Relaxed structures: CaMnPb2

Biaxial strain was applied to CaMnPb2 in the (001) plane. Positive strain is tensile. Indices refer to the conventional cell of the ordered crystal (I4/mmm). The atoms and the rest of the lattice relaxed, so that the only stress is the imposed one.

CaMnPb2 (I-4m2), spin-polarized, relaxed in PBE (VASP):
{"group": "I-4m2", "cell": {"a": 4.553, "c": 20.86}, "sites": [["Ca", "4e", 0, 0, 0.1313], ["Mn", "2c", 0, 0.5, 0.25], ["Mn", "2d", 0, 0.5, 0.75], ["Pb", "4e", 0, 0, 0.3312], ["Pb", "4f", 0, 0.5, 0.0001]]}

CaMnPb2 (I-4m2), -1% biaxial strain in the (001) plane, spin-polarized, relaxed in PBE (VASP):
{"group": "I-4m2", "cell": {"a": 4.507, "c": 21.139}, "sites": [["Ca", "4e", 0, 0, 0.131], ["Mn", "2c", 0, 0.5, 0.25], ["Mn", "2d", 0, 0.5, 0.75], ["Pb", "4e", 0, 0, 0.3306], ["Pb", "4f", 0, 0.5, 0.0002]]}

CaMnPb2 (I-4m2), +1% biaxial strain in the (001) plane, spin-polarized, relaxed in PBE (VASP):
{"group": "I-4m2", "cell": {"a": 4.598, "c": 20.562}, "sites": [["Ca", "4e", 0, 0, 0.1314], ["Mn", "2c", 0, 0.5, 0.25], ["Mn", "2d", 0, 0.5, 0.75], ["Pb", "4e", 0, 0, 0.3319], ["Pb", "4f", 0, 0.5, 0.0001]]}

CaMnPb2 (I-4m2), +2% biaxial strain in the (001) plane, spin-polarized, relaxed in PBE (VASP) (doubtful):
{"group": "I4/mmm", "cell": {"a": 4.643, "c": 20.251}, "sites": [["Ca", "4e", 0, 0, 0.1315], ["Mn", "4d", 0, 0.5, 0.25], ["Pb", "4c", 0, 0.5, 0], ["Pb", "4e", 0, 0, 0.3327]]}

CaMnPb2 (I-4m2), +2% biaxial strain in the (001) plane, other dimensions held, spin-polarized, relaxed in PBE (VASP):
{"group": "I-4m2", "cell": {"a": 4.643, "c": 20.862}, "sites": [["Ca", "4e", 0, 0, 0.1321], ["Mn", "2c", 0, 0.5, 0.25], ["Mn", "2d", 0, 0.5, 0.75], ["Pb", "4e", 0, 0, 0.3301], ["Pb", "4f", 0, 0.5, 0.0001]]}
